La4Au3Li (P4/mmm)

This crystal was built from Y4Au3Zn (P4/mmm) by replacing Zn by Li, then replacing Y by La.

Method
Structure relaxed by PBEsol in a DFT program. Relaxed separately: the machine-learned potential PET-OMat-S and r2SCAN.

Computing times, on virtual CPUs of a shared AMD EPYC server
Method | k-points | One run
PBEsol | 10×10×3 | 52 s on 1 CPU
r2SCAN | 10×10×3 | 56 s on 1 CPU
PET-OMat-S | n/a | under 1 s on 1 CPU
One run is the wall time to compute the 8-atom cell from scratch, at fixed geometry with those k-points, plus any analysis of its bands, orbitals and charges, which differs between methods.

The density of states is a broadened average over interpolated bands, and can be 20% or more from the value at the Fermi level itself.

Structure
The crystal is tetragonal, P4/mmm (No. 123), with a = 3.779 Å, c = 14.817 Å. Its sites are Li 1d (1/2, 1/2, 1/2); La 2g (0, 0, 0.1212), 2g (0, 0, 0.3602); Au 1c (1/2, 1/2, 0), 2h (1/2, 1/2, 0.2525).

Stability
At 0 K, PBEsol finds no imaginary vibration at the zone centre, though PET-OMat-S finds a vibration that is very soft or unstable.

Properties
Property | PBEsol | PET-OMat-S | r2SCAN
Formation energy (eV/atom) | −0.531 | −0.580 | −0.623
Volume per atom (Å³) | 26.44 | 27.90 | 27.79
Bulk modulus (GPa) | 48 | 44 | 46
Density of states at E_F (states/eV per atom) | 0.97 | n/a | 0.84
Shear modulus (GPa) | 16 | 16 | 17
Debye temperature from elasticity (K) | 149 | 150 | 155
Highest phonon at Γ (cm⁻¹) | 280 | 264 | 278

It has no band gap in PBEsol, and the states at the Fermi level are mainly La d.